Relaxed structures: Mg8LaZn4

One point defect at a time was put into Mg8LaZn4: Mg vacancy (12-fold site); Zn-on-La antisite; H interstitial. The perfect cell has 52 atoms. Its lattice was held, and the atoms relaxed.

Mg8LaZn4 (I4/mmm), relaxed in r2SCAN:
{"group": "I4/mmm", "cell": {"a": 9.76, "c": 5.548}, "sites": [["La", "2a", 0, 0, 0], ["Mg", "8i", 0, 0.3469, 0], ["Mg", "8j", 0, 0.216, 0.5], ["Zn", "8f", 0.25, 0.25, 0.25]]}

A neutral Mg vacancy (12-fold site) in Mg8LaZn4 (I4/mmm), 52-atom cell, relaxed in r2SCAN:
{"group": "Fmm2", "cell": {"a": 11.097, "b": 19.52, "c": 19.52}, "sites": [["La", "8c", 0, 0.2496, 0.75], ["La", "8d", 0.2495, 0, 0.4995], ["Mg", "4a", 0, 0, 0.3908], ["Mg", "4a", 0, 0, 0.6091], ["Mg", "4a", 0, 0, 0.8906], ["Mg", "8b", 0.25, 0.25, 0.1417], ["Mg", "8b", 0.25, 0.25, 0.3583], ["Mg", "8c", 0, 0.0762, 0.2483], ["Mg", "8c", 0, 0.0764, 0.7496], ["Mg", "8c", 0, 0.1022, 0.0036], ["Mg", "8c", 0, 0.1078, 0.5001], ["Mg", "8c", 0, 0.249, 0.9241], ["Mg", "8c", 0, 0.2494, 0.5763], ["Mg", "8d", 0.2402, 0, 0.1718], ["Mg", "8d", 0.2489, 0, 0.3256], ["Mg", "16e", 0.2478, 0.1732, 0.0003], ["Mg", "16e", 0.2493, 0.1412, 0.2497], ["Zn", "16e", 0.1205, 0.1261, 0.1258], ["Zn", "16e", 0.1248, 0.1248, 0.8756], ["Zn", "16e", 0.1251, 0.125, 0.3752], ["Zn", "16e", 0.1284, 0.1235, 0.6244]]}

A neutral Mg vacancy (12-fold site) in Mg8LaZn4 (I4/mmm), 52-atom cell, relaxed in PBEsol:
{"group": "Fmm2", "cell": {"a": 11.044, "b": 19.408, "c": 19.408}, "sites": [["La", "8c", 0, 0.25, 0.7501], ["La", "8d", 0.2469, 0, 0.4983], ["Mg", "4a", 0, 0, 0.3906], ["Mg", "4a", 0, 0, 0.609], ["Mg", "4a", 0, 0, 0.8902], ["Mg", "8b", 0.25, 0.25, 0.1422], ["Mg", "8b", 0.25, 0.25, 0.3581], ["Mg", "8c", 0, 0.0765, 0.2479], ["Mg", "8c", 0, 0.0771, 0.7496], ["Mg", "8c", 0, 0.0983, 0.0053], ["Mg", "8c", 0, 0.1081, 0.5], ["Mg", "8c", 0, 0.2481, 0.9238], ["Mg", "8c", 0, 0.2497, 0.5769], ["Mg", "8d", 0.2362, 0, 0.1698], ["Mg", "8d", 0.2491, 0, 0.3252], ["Mg", "16e", 0.2467, 0.1726, 0.0004], ["Mg", "16e", 0.2497, 0.1416, 0.2498], ["Zn", "16e", 0.1208, 0.1263, 0.1261], ["Zn", "16e", 0.1249, 0.1252, 0.3751], ["Zn", "16e", 0.1251, 0.1243, 0.8762], ["Zn", "16e", 0.1284, 0.1235, 0.6243]]}

A neutral Zn-on-La antisite in Mg8LaZn4 (I4/mmm), 52-atom cell, relaxed in r2SCAN:
{"group": "I4/mmm", "cell": {"a": 13.803, "c": 11.097}, "sites": [["La", "2b", 0, 0, 0.5], ["La", "4d", 0, 0.5, 0.25], ["Mg", "8h", 0.1629, 0.1629, 0], ["Mg", "8h", 0.1761, 0.1761, 0.5], ["Mg", "16k", 0.1742, 0.3258, 0.25], ["Mg", "16l", 0.1088, 0.3909, 0.5], ["Mg", "16m", 0.1059, 0.1059, 0.2471], ["Zn", "2a", 0, 0, 0], ["Zn", "16n", 0, 0.2474, 0.3761], ["Zn", "16n", 0, 0.2581, 0.1316]]}

A neutral Zn-on-La antisite in Mg8LaZn4 (I4/mmm), 52-atom cell, relaxed in PBEsol:
{"group": "I4/mmm", "cell": {"a": 13.724, "c": 11.044}, "sites": [["La", "2b", 0, 0, 0.5], ["La", "4d", 0, 0.5, 0.25], ["Mg", "8h", 0.1617, 0.1617, 0], ["Mg", "8h", 0.1758, 0.1758, 0.5], ["Mg", "16k", 0.1738, 0.3262, 0.25], ["Mg", "16l", 0.1084, 0.3915, 0.5], ["Mg", "16m", 0.1059, 0.1059, 0.2479], ["Zn", "2a", 0, 0, 0], ["Zn", "16n", 0, 0.2475, 0.3765], ["Zn", "16n", 0, 0.2582, 0.132]]}

A neutral H interstitial in Mg8LaZn4 (I4/mmm), 52-atom cell, relaxed in r2SCAN:
{"group": "I4/mmm", "cell": {"a": 13.803, "c": 11.097}, "sites": [["H", "2a", 0, 0, 0], ["La", "4c", 0, 0.5, 0], ["La", "4e", 0, 0, 0.244], ["Mg", "8h", 0.1071, 0.1071, 0.5], ["Mg", "8h", 0.1116, 0.1116, 0], ["Mg", "16k", 0.1082, 0.3918, 0.25], ["Mg", "16l", 0.1716, 0.3252, 0.5], ["Mg", "16m", 0.1735, 0.1735, 0.2515], ["Zn", "16n", 0, 0.2496, 0.3745], ["Zn", "16n", 0, 0.25, 0.1246]]}

A neutral H interstitial in Mg8LaZn4 (I4/mmm), 52-atom cell, relaxed in PBEsol:
{"group": "I4/mmm", "cell": {"a": 13.724, "c": 11.044}, "sites": [["H", "2a", 0, 0, 0], ["La", "4c", 0, 0.5, 0], ["La", "4e", 0, 0, 0.2434], ["Mg", "8h", 0.1066, 0.1066, 0.5], ["Mg", "8h", 0.1116, 0.1116, 0], ["Mg", "16k", 0.1077, 0.3923, 0.25], ["Mg", "16l", 0.1711, 0.3257, 0.5], ["Mg", "16m", 0.1731, 0.1731, 0.2516], ["Zn", "16n", 0, 0.2495, 0.3744], ["Zn", "16n", 0, 0.2501, 0.1246]]}
